Relaxed structures: AgHg2InS4

A uniaxial stress strained AgHg2InS4 along [001]. Positive strain is tensile. The atoms and the rest of the lattice relaxed, so that the only stress is the imposed one.

AgHg2InS4 (I-42m), relaxed in LDA (VASP):
{"group": "I-42m", "cell": {"a": 5.784, "c": 11.467}, "sites": [["Ag", "2a", 0, 0, 0], ["Hg", "4d", 0, 0.5, 0.25], ["In", "2b", 0, 0, 0.5], ["S", "8i", 0.2496, 0.2496, 0.6203]]}

AgHg2InS4 (I-42m), relaxed in SOGGA (VASP):
{"group": "I-42m", "cell": {"a": 5.818, "c": 11.514}, "sites": [["Ag", "2a", 0, 0, 0], ["Hg", "4d", 0, 0.5, 0.25], ["In", "2b", 0, 0, 0.5], ["S", "8i", 0.2489, 0.2489, 0.6206]]}

AgHg2InS4 (I-42m), relaxed in r2SCAN+SOC (our DFT code):
{"group": "I-42m", "cell": {"a": 5.9, "c": 11.564}, "sites": [["Ag", "2a", 0, 0, 0], ["Hg", "4d", 0, 0.5, 0.25], ["In", "2b", 0, 0, 0.5], ["S", "8i", 0.2451, 0.2451, 0.6217]]}

AgHg2InS4 (I-42m), relaxed in r2SCANh (our DFT code):
{"group": "I-42m", "cell": {"a": 5.905, "c": 11.553}, "sites": [["Ag", "2a", 0, 0, 0], ["Hg", "4d", 0, 0.5, 0.25], ["In", "2b", 0, 0, 0.5], ["S", "8i", 0.2439, 0.2439, 0.6216]]}

AgHg2InS4 (I-42m), relaxed in HSE06 (our DFT code):
{"group": "I-42m", "cell": {"a": 5.919, "c": 11.594}, "sites": [["Ag", "2a", 0, 0, 0], ["Hg", "4d", 0, 0.5, 0.25], ["In", "2b", 0, 0, 0.5], ["S", "8i", 0.2431, 0.2431, 0.6221]]}

AgHg2InS4 (I-42m), +1% uniaxial strain along [001], relaxed in r2SCAN (our DFT code):
{"group": "I-42m", "cell": {"a": 5.885, "c": 11.714}, "sites": [["Ag", "2a", 0, 0, 0], ["Hg", "4d", 0, 0.5, 0.25], ["In", "2b", 0, 0, 0.5], ["S", "8i", 0.2451, 0.2451, 0.6211]]}

AgHg2InS4 (I-42m), +1% uniaxial strain along [001], relaxed in PBEsol (our DFT code):
{"group": "I-42m", "cell": {"a": 5.813, "c": 11.664}, "sites": [["Ag", "2a", 0, 0, 0], ["Hg", "4d", 0, 0.5, 0.25], ["In", "2b", 0, 0, 0.5], ["S", "8i", 0.2487, 0.2487, 0.6209]]}

AgHg2InS4 (I-42m), +1% uniaxial strain along [001], relaxed in SOGGA (VASP):
{"group": "I-42m", "cell": {"a": 5.793, "c": 11.626}, "sites": [["Ag", "2a", 0, 0, 0], ["Hg", "4d", 0, 0.5, 0.25], ["In", "2b", 0, 0, 0.5], ["S", "8i", 0.249, 0.249, 0.6206]]}

AgHg2InS4 (I-42m), +1% uniaxial strain along [001], relaxed in r2SCAN+SOC (our DFT code):
{"group": "I-42m", "cell": {"a": 5.875, "c": 11.68}, "sites": [["Ag", "2a", 0, 0, 0], ["Hg", "4d", 0, 0.5, 0.25], ["In", "2b", 0, 0, 0.5], ["S", "8i", 0.2452, 0.2452, 0.6217]]}

AgHg2InS4 (I-42m), +1% uniaxial strain along [001], relaxed in r2SCANh (our DFT code):
{"group": "I-42m", "cell": {"a": 5.88, "c": 11.669}, "sites": [["Ag", "2a", 0, 0, 0], ["Hg", "4d", 0, 0.5, 0.25], ["In", "2b", 0, 0, 0.5], ["S", "8i", 0.244, 0.244, 0.6216]]}

AgHg2InS4 (I-42m), +1% uniaxial strain along [001], relaxed in HSE06 (our DFT code):
{"group": "I-42m", "cell": {"a": 5.894, "c": 11.71}, "sites": [["Ag", "2a", 0, 0, 0], ["Hg", "4d", 0, 0.5, 0.25], ["In", "2b", 0, 0, 0.5], ["S", "8i", 0.2432, 0.2432, 0.6221]]}

AgHg2InS4 (I-42m), +1% uniaxial strain along [001], relaxed in LDA (SIESTA):
{"group": "I-42m", "cell": {"a": 5.799, "c": 11.499}, "sites": [["Ag", "2a", 0, 0, 0], ["Hg", "4d", 0, 0.5, 0.25], ["In", "2b", 0, 0, 0.5], ["S", "8i", 0.2498, 0.2498, 0.6209]]}

AgHg2InS4 (I-42m), +2% uniaxial strain along [001], relaxed in r2SCAN (our DFT code):
{"group": "I-42m", "cell": {"a": 5.859, "c": 11.83}, "sites": [["Ag", "2a", 0, 0, 0], ["Hg", "4d", 0, 0.5, 0.25], ["In", "2b", 0, 0, 0.5], ["S", "8i", 0.2452, 0.2452, 0.6211]]}

AgHg2InS4 (I-42m), +2% uniaxial strain along [001], relaxed in PBEsol (our DFT code):
{"group": "I-42m", "cell": {"a": 5.788, "c": 11.779}, "sites": [["Ag", "2a", 0, 0, 0], ["Hg", "4d", 0, 0.5, 0.25], ["In", "2b", 0, 0, 0.5], ["S", "8i", 0.2488, 0.2488, 0.6209]]}

AgHg2InS4 (I-42m), +2% uniaxial strain along [001], relaxed in SOGGA (VASP):
{"group": "I-42m", "cell": {"a": 5.768, "c": 11.741}, "sites": [["Ag", "2a", 0, 0, 0], ["Hg", "4d", 0, 0.5, 0.25], ["In", "2b", 0, 0, 0.5], ["S", "8i", 0.2491, 0.2491, 0.6207]]}

AgHg2InS4 (I-42m), +2% uniaxial strain along [001], relaxed in r2SCAN+SOC (our DFT code):
{"group": "I-42m", "cell": {"a": 5.85, "c": 11.796}, "sites": [["Ag", "2a", 0, 0, 0], ["Hg", "4d", 0, 0.5, 0.25], ["In", "2b", 0, 0, 0.5], ["S", "8i", 0.2453, 0.2453, 0.6217]]}

AgHg2InS4 (I-42m), +2% uniaxial strain along [001], relaxed in r2SCANh (our DFT code):
{"group": "I-42m", "cell": {"a": 5.854, "c": 11.785}, "sites": [["Ag", "2a", 0, 0, 0], ["Hg", "4d", 0, 0.5, 0.25], ["In", "2b", 0, 0, 0.5], ["S", "8i", 0.2441, 0.2441, 0.6216]]}

AgHg2InS4 (I-42m), +2% uniaxial strain along [001], relaxed in HSE06 (our DFT code):
{"group": "I-42m", "cell": {"a": 5.869, "c": 11.826}, "sites": [["Ag", "2a", 0, 0, 0], ["Hg", "4d", 0, 0.5, 0.25], ["In", "2b", 0, 0, 0.5], ["S", "8i", 0.2433, 0.2433, 0.6221]]}

AgHg2InS4 (I-42m), +2% uniaxial strain along [001], relaxed in LDA (SIESTA):
{"group": "I-42m", "cell": {"a": 5.773, "c": 11.613}, "sites": [["Ag", "2a", 0, 0, 0], ["Hg", "4d", 0, 0.5, 0.25], ["In", "2b", 0, 0, 0.5], ["S", "8i", 0.2499, 0.2499, 0.621]]}

AgHg2InS4 (I-42m), +3% uniaxial strain along [001], relaxed in r2SCAN (our DFT code):
{"group": "I-42m", "cell": {"a": 5.834, "c": 11.946}, "sites": [["Ag", "2a", 0, 0, 0], ["Hg", "4d", 0, 0.5, 0.25], ["In", "2b", 0, 0, 0.5], ["S", "8i", 0.2453, 0.2453, 0.6211]]}

AgHg2InS4 (I-42m), +3% uniaxial strain along [001], relaxed in PBEsol (our DFT code):
{"group": "I-42m", "cell": {"a": 5.763, "c": 11.895}, "sites": [["Ag", "2a", 0, 0, 0], ["Hg", "4d", 0, 0.5, 0.25], ["In", "2b", 0, 0, 0.5], ["S", "8i", 0.2489, 0.2489, 0.621]]}

AgHg2InS4 (I-42m), +3% uniaxial strain along [001], relaxed in LDA (VASP):
{"group": "I-42m", "cell": {"a": 5.709, "c": 11.811}, "sites": [["Ag", "2a", 0, 0, 0], ["Hg", "4d", 0, 0.5, 0.25], ["In", "2b", 0, 0, 0.5], ["S", "8i", 0.2499, 0.2499, 0.6204]]}

AgHg2InS4 (I-42m), +3% uniaxial strain along [001], relaxed in SOGGA (VASP):
{"group": "I-42m", "cell": {"a": 5.743, "c": 11.856}, "sites": [["Ag", "2a", 0, 0, 0], ["Hg", "4d", 0, 0.5, 0.25], ["In", "2b", 0, 0, 0.5], ["S", "8i", 0.2492, 0.2492, 0.6207]]}

AgHg2InS4 (I-42m), +3% uniaxial strain along [001], relaxed in r2SCAN+SOC (our DFT code):
{"group": "I-42m", "cell": {"a": 5.824, "c": 11.911}, "sites": [["Ag", "2a", 0, 0, 0], ["Hg", "4d", 0, 0.5, 0.25], ["In", "2b", 0, 0, 0.5], ["S", "8i", 0.2454, 0.2454, 0.6217]]}

AgHg2InS4 (I-42m), +3% uniaxial strain along [001], relaxed in r2SCANh (our DFT code):
{"group": "I-42m", "cell": {"a": 5.829, "c": 11.9}, "sites": [["Ag", "2a", 0, 0, 0], ["Hg", "4d", 0, 0.5, 0.25], ["In", "2b", 0, 0, 0.5], ["S", "8i", 0.2442, 0.2442, 0.6216]]}

AgHg2InS4 (I-42m), +3% uniaxial strain along [001], relaxed in HSE06 (our DFT code):
{"group": "I-42m", "cell": {"a": 5.845, "c": 11.942}, "sites": [["Ag", "2a", 0, 0, 0], ["Hg", "4d", 0, 0.5, 0.25], ["In", "2b", 0, 0, 0.5], ["S", "8i", 0.2433, 0.2433, 0.6221]]}

AgHg2InS4 (I-42m), +3% uniaxial strain along [001], other dimensions held, relaxed in r2SCAN (our DFT code):
{"group": "I-42m", "cell": {"a": 5.91, "c": 11.946}, "sites": [["Ag", "2a", 0, 0, 0], ["Hg", "4d", 0, 0.5, 0.25], ["In", "2b", 0, 0, 0.5], ["S", "8i", 0.2443, 0.2443, 0.6212]]}

AgHg2InS4 (I-42m), +3% uniaxial strain along [001], other dimensions held, relaxed in PBEsol (our DFT code):
{"group": "I-42m", "cell": {"a": 5.838, "c": 11.895}, "sites": [["Ag", "2a", 0, 0, 0], ["Hg", "4d", 0, 0.5, 0.25], ["In", "2b", 0, 0, 0.5], ["S", "8i", 0.2481, 0.2481, 0.6209]]}

AgHg2InS4 (I-42m), +3% uniaxial strain along [001], other dimensions held, relaxed in SOGGA (VASP):
{"group": "I-42m", "cell": {"a": 5.819, "c": 11.856}, "sites": [["Ag", "2a", 0, 0, 0], ["Hg", "4d", 0, 0.5, 0.25], ["In", "2b", 0, 0, 0.5], ["S", "8i", 0.2485, 0.2485, 0.6207]]}

AgHg2InS4 (I-42m), +3% uniaxial strain along [001], other dimensions held, relaxed in r2SCAN+SOC (our DFT code):
{"group": "I-42m", "cell": {"a": 5.9, "c": 11.911}, "sites": [["Ag", "2a", 0, 0, 0], ["Hg", "4d", 0, 0.5, 0.25], ["In", "2b", 0, 0, 0.5], ["S", "8i", 0.2445, 0.2445, 0.6218]]}

AgHg2InS4 (I-42m), +3% uniaxial strain along [001], other dimensions held, relaxed in r2SCANh (our DFT code):
{"group": "I-42m", "cell": {"a": 5.905, "c": 11.9}, "sites": [["Ag", "2a", 0, 0, 0], ["Hg", "4d", 0, 0.5, 0.25], ["In", "2b", 0, 0, 0.5], ["S", "8i", 0.2431, 0.2431, 0.6217]]}

AgHg2InS4 (I-42m), +3% uniaxial strain along [001], other dimensions held, relaxed in HSE06 (our DFT code):
{"group": "I-42m", "cell": {"a": 5.919, "c": 11.942}, "sites": [["Ag", "2a", 0, 0, 0], ["Hg", "4d", 0, 0.5, 0.25], ["In", "2b", 0, 0, 0.5], ["S", "8i", 0.2422, 0.2422, 0.6222]]}

AgHg2InS4 (I-42m), +3% uniaxial strain along [001], other dimensions held, relaxed in LDA (SIESTA):
{"group": "I-42m", "cell": {"a": 5.824, "c": 11.727}, "sites": [["Ag", "2a", 0, 0, 0], ["Hg", "4d", 0, 0.5, 0.25], ["In", "2b", 0, 0, 0.5], ["S", "8i", 0.2494, 0.2494, 0.6211]]}
